Crystal record: LiNa2BN2 (I4/mmm)

LiNa2BN2 was built from KNa2BN2 (I4/mmm) by replacing K by Li.

How was it computed?
Structure relaxed by r2SCAN in the program VASP. Also run on that structure: the hybrid HSE06 (Quantum ESPRESSO). Relaxed separately: PBEsol (VASP) and the machine-learned potential PET-OMAD-S.

Computing times, on virtual CPUs of a shared AMD EPYC server
Method | k-points | One run
r2SCAN (VASP) | 8×8×8 | not given
PBEsol (VASP) | 8×8×8 | not given
TASK (VASP) | 8×8×8 | not given
rSCAN (GPAW) | 8×8×8 | 6.2 min on 2 CPUs
DD-r2SCANH (VASP) | 4×4×4 | not given
HSE06 (Quantum ESPRESSO) | 4×4×4 | not given
PET-OMAD-S | n/a | under 1 s on 1 CPU
One run is the wall time to compute the 6-atom cell from scratch, at fixed geometry with those k-points, plus any analysis of its bands, orbitals and charges, which differs between methods. One run of DD-r2SCANH (VASP) leaves out the run for its permittivity.

A machine-learned potential finds that this structure, once disturbed, distorts and gains at least 118 meV per atom.

Where are the atoms?
data_LiNa2BN2
_symmetry_space_group_name_H-M 'I4/mmm'
_symmetry_Int_Tables_number 139
_cell_length_a 3.837
_cell_length_b 3.837
_cell_length_c 10.845
_cell_angle_alpha 90
_cell_angle_beta 90
_cell_angle_gamma 90
loop_
_atom_site_label
_atom_site_fract_x
_atom_site_fract_y
_atom_site_fract_z
B1 0 0 0.5
N1 0 0 0.3763
Na1 0 0.5 0.25
Li1 0 0 0

What does the calculation predict?
Property | r2SCAN | HSE06 | PBEsol | PET-OMAD-S
Band gap (eV) | 1.78 | 2.20 | 1.17 | n/a
Formation energy (eV/atom) | −0.569 | n/a | −0.437 | −0.434
Volume per atom (Å³) | 13.31 | n/a | 13.39 | 13.45
Harmonic-mean electron mass (m_e) | 0.493 | n/a | 0.478 | n/a
Mean electronic permittivity | n/a | n/a | 3.50 | n/a
Highest TO phonon at Γ (cm⁻¹) | n/a | n/a | 1695 | 1674

In r2SCAN the gap is indirect; the valence edge is mainly N p. The hybrid DD-r2SCANH in the program VASP disagrees on the band gap, giving 3.56 eV. TASK in the program VASP disagrees on the band gap, giving 3.34 eV.

What is known of its stability?
At 0 K, PBEsol finds it unstable against strain.